Crystal record: EuMn2Fe2Ge2 (Pmn21)

The starting structure is that of ErFe4Ge2 (Pnnm), with Er replaced by Eu, and the Fe on one of its sites replaced by Mn.

VASP relaxed the atoms and the lattice in PBE+U, with PBE PAW potentials (Mn_pv, Fe_pv, Ge_d, Eu), a 520 eV cutoff, Gaussian smearing of 0.1 eV, U = 6 eV on Eu f and 4×4×7 k-points along the computed cell's own vectors. The spins are collinear and spin–orbit coupling is left out, so no moment has an orbital part. An atom's moment is the part within a sphere round it, so the atoms' moments needn't add up to the cell's. In a test, such moments on V to Ni lay typically 0.2 to 0.4 μB from measured ordered moments. In a test, a search of spin orders like the one below ended with antiparallel spins for three in four known antiferromagnets, and with parallel ones for seven in eight ferromagnets.

Computing times, on virtual CPUs of a shared Intel Xeon server
Method | k-points | Work | Runs | Total CPU time
PBE+U (VASP) | 4×4×7 | 1 cell of 14 atoms, relaxed | 13 | 36 h
A total includes any relaxation, mostly from another method's geometry, and further runs for band edges, spin states, other properties or references, whose cells and meshes can differ.

The relaxed crystal lies within 0.1 Å of the higher symmetry Pnnm. In a test of crystals so near a higher symmetry, about one in twenty had stopped over 1 meV per atom short of its minimum. The PBE+U formation energy is against the pure elements, each relaxed by the same method, and has no fitted corrections. In a test on known compounds, such values lay typically 0.05 eV per atom from measured enthalpies, and over 0.18 in one case of ten. It doesn't show whether the crystal is stable against other compounds.

The crystal is orthorhombic (Pmn21). Its 14-atom cell in JSON:
{"lattice_angstrom": [[7.0332, 0.0, 0.0], [0.0, 7.908, 0.0], [0.0, 0.0, 3.9775]], "species": ["Mn", "Mn", "Mn", "Mn", "Fe", "Fe", "Fe", "Fe", "Ge", "Ge", "Ge", "Ge", "Eu", "Eu"], "fractional": [[0.8625, 0.6002, 0.0], [0.6375, 0.1002, 0.5], [0.1376, 0.3969, 0.0], [0.3624, 0.8969, 0.5], [0.434, 0.1403, 0.0], [0.066, 0.6403, 0.5], [0.5687, 0.8598, 0.0], [0.9313, 0.3598, 0.5], [0.2431, 0.2044, 0.5], [0.7644, 0.7958, 0.5], [0.7356, 0.2958, 0.0], [0.2569, 0.7044, 0.0], [0.5006, 0.5027, 0.5], [0.9994, 0.0027, 0.0]]}

Spin moments in μB, in the same order of atoms:
PBE+U: 2.59 −2.59 −2.99 2.99 −1.73 1.73 −1.66 1.66 0.03 0.01 −0.01 −0.03 6.68 −6.68

Property | Method and value
Net spin moment of the 14-atom cell | PBE+U gives 0.00 μB
Formation energy | PBE+U gives −0.133 eV/atom
Volume | PBE+U gives 15.80 Å³ per atom

In PBE+U the state given has antiparallel spins that cancel, and no gap or one of under 0.1 eV. Its spins started with sizes of 4 μB on Mn, 3 μB on Fe and 7 μB on Eu. The crystal was first relaxed from a start with the spin of Eu opposed to those of the 3d metals, and two other patterns of signs were then tried at that geometry. The lower lay 3 meV per atom of Eu, Fe or Mn below the first state, so it was relaxed in its turn and is the one given. The first had antiparallel spins that don't cancel, with a net moment of 1.88 μB for this cell. So small a difference leaves the true order open. The relaxation kept the symmetry of the atoms and their starting spins. Any distortions of under 0.02 Å were then averaged out. The crystal started in the space group Pnnm and ended in Pmn21. That change may belong to this one state at 0 K, and need not be seen in a sample.